Tetragonal LuZrBi from first principles

This crystal was derived from ScZrBi (P4/nmm) by replacing Sc by Lu.

Method
We optimised the atoms and lattice with plane-wave PBEsol, keeping the symmetry. For comparison we relaxed it with the hybrid HSE06, the machine-learned potential PET-OMat-S and r2SCAN.

Computing times, on virtual CPUs of a shared AMD EPYC server
Method | k-points | One run
PBEsol | 9×9×5 | 35 s on 1 CPU
r2SCAN | 9×9×5 | 46 s on 1 CPU
HSE06 | 7×7×4 | 2 min on 6 CPUs
PET-OMat-S | n/a | under 1 s on 1 CPU
One run is the wall time to compute the 6-atom cell from scratch, at fixed geometry with those k-points, plus any analysis of its bands, orbitals and charges, which differs between methods.

HSE06 tends to make a metal's bands too wide and its moments too large, so a GGA is often nearer to measurement. The density of states is a broadened average over interpolated bands, and can be 20% or more from the value at the Fermi level itself.

Structure
The crystal is tetragonal (P4/nmm). Its primitive cell in POSCAR format:
LuZrBi
1.0
4.2934 0 0
0 4.2934 0
0 0 8.0833
Lu Zr Bi
2 2 2
Direct
0.5 0 0.3443
0 0.5 0.6557
0 0 0
0.5 0.5 0
0.5 0 0.7258
0 0.5 0.2742

Stability
At 0 K, PBEsol finds no imaginary vibration at the zone centre.

Properties
Property | PBEsol | HSE06 | PET-OMat-S | r2SCAN
Formation energy (eV/atom) | −0.535 | −0.619 | −0.457 | −0.590
Volume per atom (Å³) | 24.83 | 25.69 | 26.23 | 25.66
Bulk modulus (GPa) | 83 | n/a | 64 | 81
Density of states at E_F (states/eV per atom) | 0.84 | 0.62 | n/a | 0.76
Shear modulus (GPa) | 31 | n/a | 23 | 35
Highest phonon at Γ (cm⁻¹) | 226 | n/a | 194 | 226

It has no band gap in PBEsol, and the states at the Fermi level are mainly Lu d and Zr d. It has none in HSE06 either.